Relaxed structures: ScTiCu4

In ScTiCu4, every Cu atom was replaced by Mn or Ag. Each began in the structure of ScTiCu4, and the atoms and the lattice relaxed within its symmetry.

ScTiCu4 (P4/mmm), spin-polarized, relaxed in SOGGA (VASP):
{"group": "P4/mmm", "cell": {"a": 3.172, "c": 8.129}, "sites": [["Cu", "2g", 0, 0, 0.3354], ["Cu", "2h", 0.5, 0.5, 0.184], ["Sc", "1a", 0, 0, 0], ["Ti", "1d", 0.5, 0.5, 0.5]]}

ScTiMn4 (P4/mmm), spin-polarized, relaxed in SOGGA (VASP):
{"group": "P4/mmm", "cell": {"a": 2.841, "c": 9.448}, "sites": [["Mn", "2g", 0, 0, 0.3375], ["Mn", "2h", 0.5, 0.5, 0.2058], ["Sc", "1a", 0, 0, 0], ["Ti", "1d", 0.5, 0.5, 0.5]]}

ScTiAg4 (P4/mmm), spin-polarized, relaxed in PBEsol (GPAW):
{"group": "P4/mmm", "cell": {"a": 3.438, "c": 8.715}, "sites": [["Ag", "2g", 0, 0, 0.3378], ["Ag", "2h", 0.5, 0.5, 0.1723], ["Sc", "1a", 0, 0, 0], ["Ti", "1d", 0.5, 0.5, 0.5]]}

ScTiAg4 (P4/mmm), spin-polarized, relaxed in SOGGA (VASP):
{"group": "P4/mmm", "cell": {"a": 3.423, "c": 8.713}, "sites": [["Ag", "2g", 0, 0, 0.3379], ["Ag", "2h", 0.5, 0.5, 0.1731], ["Sc", "1a", 0, 0, 0], ["Ti", "1d", 0.5, 0.5, 0.5]]}

ScTiAg4 (P4/mmm), held on the lattice of ScTiCu4, spin-polarized, relaxed in PBEsol (GPAW):
{"group": "P4/mmm", "cell": {"a": 3.189, "c": 8.128}, "sites": [["Ag", "2g", 0, 0, 0.3364], ["Ag", "2h", 0.5, 0.5, 0.17], ["Sc", "1a", 0, 0, 0], ["Ti", "1d", 0.5, 0.5, 0.5]]}

ScTiAg4 (P4/mmm), held on the lattice of ScTiCu4, spin-polarized, relaxed in SOGGA (VASP):
{"group": "P4/mmm", "cell": {"a": 3.174, "c": 8.119}, "sites": [["Ag", "2g", 0, 0, 0.3365], ["Ag", "2h", 0.5, 0.5, 0.1704], ["Sc", "1a", 0, 0, 0], ["Ti", "1d", 0.5, 0.5, 0.5]]}
